Relaxed structures from a DFT study of interstitial H in ZnTe (F-43m)

They can include metastable forms and reference structures, such as a clean host or a free molecule. Learned potentials proposed many of the starting structures, and made any amorphous part.

A periodic cell (HTe27Zn27, net moment 1 μB), relaxed in DD-RSH-CAM:
55
Lattice="9.1221 0 -9.1221 0 9.1221 -9.1221 9.1221 9.1221 0" pbc="T T T"
Te 13.714 13.641 -16.794
Te 10.634 10.632 -16.731
Te 16.718 16.719 -16.733
Zn 18.241 15.206 -15.207
Zn 12.302 15.082 -15.066
H 13.436 14.084 -13.942
Te 10.639 7.593 -13.685
Te 7.618 10.63 -13.66
Te 13.664 10.661 -13.702
Te 10.575 13.644 -13.654
Te 16.692 13.699 -13.701
Te 13.722 16.822 -13.644
Zn 15.182 9.145 -12.184
Zn 6.087 12.166 -12.157
Zn 12.134 12.152 -12.152
Zn 18.209 12.189 -12.18
Zn 6.095 6.127 -12.149
Zn 9.139 9.111 -12.135
Te 10.63 4.552 -10.654
Te 13.682 7.602 -10.659
Te 16.709 10.645 -10.657
Te 13.665 13.7 -10.674
Te 7.648 7.577 -10.597
Te 4.585 10.629 -10.626
Te 10.666 10.599 -10.602
Te 7.615 13.66 -10.629
Te 10.633 16.719 -10.647
Zn 15.187 12.189 -9.157
Zn 9.184 6.083 -9.061
Zn 6.109 9.111 -9.105
Zn 12.171 9.072 -9.073
Zn 18.23 9.128 -9.135
Zn 9.134 12.137 -9.11
Zn 12.16 15.206 -9.125
Te 7.591 4.553 -7.614
Te 4.56 7.593 -7.604
Te 7.644 10.597 -7.579
Te 13.683 10.658 -7.618
Te 10.639 13.679 -7.605
Te 10.746 7.51 -7.5
Zn 6.109 0.05 -6.112
Zn 3.041 3.047 -6.081
Zn 9.097 3.025 -6.102
Zn 6.08 6.077 -6.082
Zn 3.038 9.121 -6.083
Zn 9.174 9.07 -6.073
Zn 6.094 12.15 -6.111
Te 4.565 4.548 -4.558
Te 7.586 7.602 -4.562
Te 10.627 10.659 -4.561
Zn 3.008 0.049 -3.013
Zn 3.04 6.076 -3.043
Zn 9.09 6.093 -3.028
Zn 3.019 3.024 -0.026
Zn 6.094 6.094 -0.033

A periodic cell (HTe27Zn27, charge -2, net moment 1 μB), relaxed in DD-RSH-CAM:
55
Lattice="9.1221 0 -9.1221 0 9.1221 -9.1221 9.1221 9.1221 0" pbc="T T T"
Te 13.773 13.666 -16.811
Te 10.651 10.68 -16.715
Te 16.732 16.759 -16.735
Zn 12.183 9.17 -15.185
Zn 12.706 14.718 -14.665
Te 16.815 13.662 -13.766
Te 10.649 7.643 -13.676
Te 7.641 10.672 -13.677
Te 13.684 10.713 -13.682
Te 13.673 16.972 -13.694
Te 10.557 13.669 -13.598
H 13.741 13.767 -13.626
Zn 14.752 14.818 -12.611
Zn 9.138 3.089 -12.154
Zn 12.155 6.103 -12.159
Zn 15.181 9.171 -12.186
Zn 9.01 9.034 -12.104
Zn 12.086 12.135 -12.09
Te 7.439 7.396 -10.807
Te 13.667 7.652 -10.65
Te 10.622 4.619 -10.617
Te 10.598 10.533 -10.611
Te 4.568 10.67 -10.604
Te 16.717 10.684 -10.65
Te 7.604 13.685 -10.642
Te 13.599 13.659 -10.55
Te 10.631 16.757 -10.636
Zn 6.143 9.033 -9.234
Zn 9.119 0.044 -9.126
Zn 6.09 3.087 -9.107
Zn 12.15 3.086 -9.131
Zn 3.012 6.129 -9.087
Zn 9.122 6.294 -9.122
Zn 9.113 12.13 -9.132
Zn 12.075 9.034 -9.017
Te 7.625 4.619 -7.624
Te 4.569 7.642 -7.597
Te 7.636 10.533 -7.646
Te 13.663 10.666 -7.64
Te 10.634 13.679 -7.611
Te 10.805 7.388 -7.439
Zn 9.229 9.033 -6.167
Zn 6.156 12.133 -6.156
Zn 6.12 0.094 -6.129
Zn 3.039 3.052 -6.084
Zn 9.112 3.088 -6.096
Zn 0.036 6.129 -6.109
Zn 6.085 6.103 -6.09
Te 4.561 4.579 -4.561
Te 7.592 7.651 -4.578
Te 10.605 10.667 -4.581
Zn 2.993 0.093 -3.004
Zn 6.075 3.041 -3.047
Zn 9.069 6.132 -3.03
Zn 6.096 6.132 -0.053

A periodic cell (HTe27Zn27, charge +1), relaxed in DD-RSH-CAM:
55
Lattice="9.1221 0 -9.1221 0 9.1221 -9.1221 9.1221 9.1221 0" pbc="T T T"
Zn 9.118 9.137 -18.222
Zn 12.156 12.157 -18.22
Te 10.638 10.642 -16.694
Te 13.741 13.649 -16.723
Te 16.732 16.702 -16.717
Zn 9.134 6.085 -15.175
Zn 12.156 9.116 -15.185
Zn 9.083 12.126 -15.178
Zn 15.219 12.135 -15.141
H 12.837 15.857 -14.213
Te 10.644 7.597 -13.662
Te 13.679 10.624 -13.666
Te 16.73 13.684 -13.661
Te 7.582 10.618 -13.641
Te 10.603 13.632 -13.623
Te 13.887 16.91 -13.424
Zn 9.118 3.05 -12.125
Zn 12.155 6.076 -12.147
Zn 9.145 9.119 -12.142
Zn 15.206 9.13 -12.139
Zn 12.192 12.134 -12.135
Zn 6.188 6.005 -12.018
Te 10.646 4.561 -10.611
Te 7.63 7.631 -10.58
Te 13.681 7.594 -10.642
Te 10.641 10.645 -10.62
Te 16.719 10.642 -10.62
Te 4.587 10.661 -10.585
Te 7.612 13.676 -10.62
Te 13.666 13.678 -10.611
Te 10.631 16.709 -10.608
Zn 6.085 3.046 -9.104
Zn 3.041 6.089 -9.079
Zn 9.117 6.071 -9.093
Zn 6.085 9.13 -9.058
Zn 12.19 9.127 -9.139
Zn 9.132 12.17 -9.092
Te 7.598 4.553 -7.572
Te 4.56 7.598 -7.573
Te 10.617 7.658 -7.601
Te 7.617 10.649 -7.566
Te 13.659 10.654 -7.597
Te 10.643 13.682 -7.574
Zn 11.793 5.707 -6.439
Zn 6.137 0.061 -6.172
Zn 6.073 6.076 -6.061
Zn 3.04 3.055 -6.05
Zn 9.096 9.132 -6.015
Te 4.559 4.558 -4.538
Te 7.583 7.594 -4.54
Te 10.635 10.654 -4.537
Zn 6.077 3.063 -3.017
Zn 9.095 6.11 -3.015
Zn 2.955 0.102 -2.905
Zn 6.091 6.107 -0.019
